Relaxed structures: Ge

One point defect at a time was put into strained Ge: Ge vacancy; O interstitial. The perfect cell has 32 atoms. Its lattice was held, and the atoms relaxed.

Ge (R-3m), under +1.6% of biaxial strain in the (111) plane, relaxed in PBE (GPAW):
{"group": "R-3m", "cell": {"a": 4.141, "c": 9.926}, "sites": [["Ge", "6c", 0, 0, 0.126]]}

A neutral Ge vacancy in Ge (R-3m), under +1.6% of biaxial strain in the (111) plane, 32-atom cell, relaxed in PBE (GPAW):
{"group": "R3m", "cell": {"a": 16.562, "c": 9.926}, "sites": [["Ge", "3a", 0, 0, 0.5241], ["Ge", "9b", 0, 0.5, 0.7511], ["Ge", "9b", 0.0006, 0.5003, 0.4972], ["Ge", "9b", 0.0819, 0.1638, 0.4214], ["Ge", "9b", 0.0825, 0.165, 0.1662], ["Ge", "9b", 0.1594, 0.0797, 0.8254], ["Ge", "9b", 0.1654, 0.0827, 0.0796], ["Ge", "18c", 0.0008, 0.2498, 0.4995], ["Ge", "18c", 0.0849, 0.4177, 0.4175]]}

A neutral O interstitial in Ge (R-3m), under +1.6% of biaxial strain in the (111) plane, 32-atom cell, relaxed in PBE (GPAW):
33
Lattice="0 0 9.9257 0 -9.5621 3.3086 8.281 -4.781 -3.3086" pbc="T T T"
Ge 4.124 -9.607 0.869
Ge 2.099 -6.075 0.863
Ge 6.188 -6.009 0.92
Ge 0.065 -2.611 0.887
Ge 4.109 -2.411 0.88
Ge 6.19 -8.392 1.68
Ge 4.114 -4.809 1.688
Ge 8.268 -4.811 1.692
Ge 2.027 -1.232 1.681
Ge 8.256 -11.978 4.175
Ge 2.033 -8.389 4.174
Ge 6.19 -8.383 4.159
Ge 4.122 -4.801 4.187
Ge 8.246 -4.795 4.197
Ge 0.019 -4.738 4.174
Ge 2.046 -1.228 4.175
Ge 6.188 -10.754 4.924
Ge 4.118 -7.208 4.985
Ge 8.243 -7.199 5.008
Ge 0.034 -7.072 4.991
Ge 2.07 -3.583 4.987
Ge 6.19 -10.717 7.391
Ge 4.067 -7.268 7.487
O 6.691 -4.969 7.45
Ge 2.027 -3.611 7.484
Ge 6.176 -13.059 8.161
Ge 4.099 -9.622 8.289
Ge 2.042 -6.009 8.295
Ge 4.084 -2.413 8.31
Ge 6.237 -6.436 8.404
Ge 6.232 -12.783 10.612
Ge 2.067 -8.431 11.602
Ge 0.047 -4.938 11.602
